Relaxed structures: Y2TaNbO8

One point defect at a time was put into Y2TaNbO8: O vacancy (site 2 of 4); O vacancy (site 4 of 4); Nb-on-Y antisite (site 2 of 2). The perfect cell has 24 atoms. Its lattice was held, and the atoms relaxed.

A neutral O vacancy (site 2 of 4) in Y2TaNbO8 (C2), 24-atom cell, relaxed in PBE (VASP):
23
Lattice="-0.1606 -5.5394 -3.8471 -0.1606 5.5394 -3.8471 7.069 0 0.0305" pbc="T T T"
O 3.35 -0.344 -5.922
Y 5.028 1.464 -5.767
Ta 1.529 1.116 -5.738
O 3.667 -3.241 -5.413
O 0.072 2.242 -5.401
O 1.278 -2.279 -4.253
O 4.801 3.23 -4.188
O 1.693 0.349 -3.955
O 5.283 -5.192 -3.941
Y -0.149 4.081 -3.857
Y 3.401 -1.451 -3.85
Nb -0.13 -1.14 -3.839
Nb 3.386 4.366 -3.834
O 5.065 0.374 -3.705
O 1.381 -5.195 -3.646
O 5.494 -2.286 -3.494
O 1.965 3.209 -3.524
O 3.103 -3.219 -2.291
O 6.64 2.363 -2.233
O -0.003 -0.314 -2.056
Ta 5.265 1.118 -1.901
Y 1.689 1.45 -1.893
O 3.363 -0.348 -1.727

A neutral Nb-on-Y antisite (site 2 of 2) in Y2TaNbO8 (C2), 24-atom cell, spin-polarized, relaxed in PBE (VASP):
24
Lattice="-0.1606 -5.5394 -3.8471 -0.1606 5.5394 -3.8471 7.069 0 0.0305" pbc="T T T"
O 3.352 -0.347 -5.915
Ta 1.526 1.108 -5.763
Y 5.061 1.445 -5.748
O 6.769 -0.347 -5.581
O 3.573 -3.246 -5.409
O 0.121 2.325 -5.433
O 1.237 -2.371 -4.271
O 4.805 3.223 -4.163
O 5.252 -5.19 -3.988
O 1.732 0.37 -3.941
Y -0.127 4.101 -3.867
Y 3.34 -1.438 -3.812
Nb -0.155 -1.165 -3.842
Nb 3.368 4.374 -3.837
O 1.482 -5.17 -3.738
O 5.03 0.349 -3.661
O 5.477 -2.317 -3.485
O 1.977 3.168 -3.408
O 3.092 -3.214 -2.246
O 6.709 2.294 -2.239
O 0.06 -0.311 -2.1
Ta 5.221 1.159 -1.901
Nb 1.687 1.512 -1.916
O 3.314 -0.311 -1.732
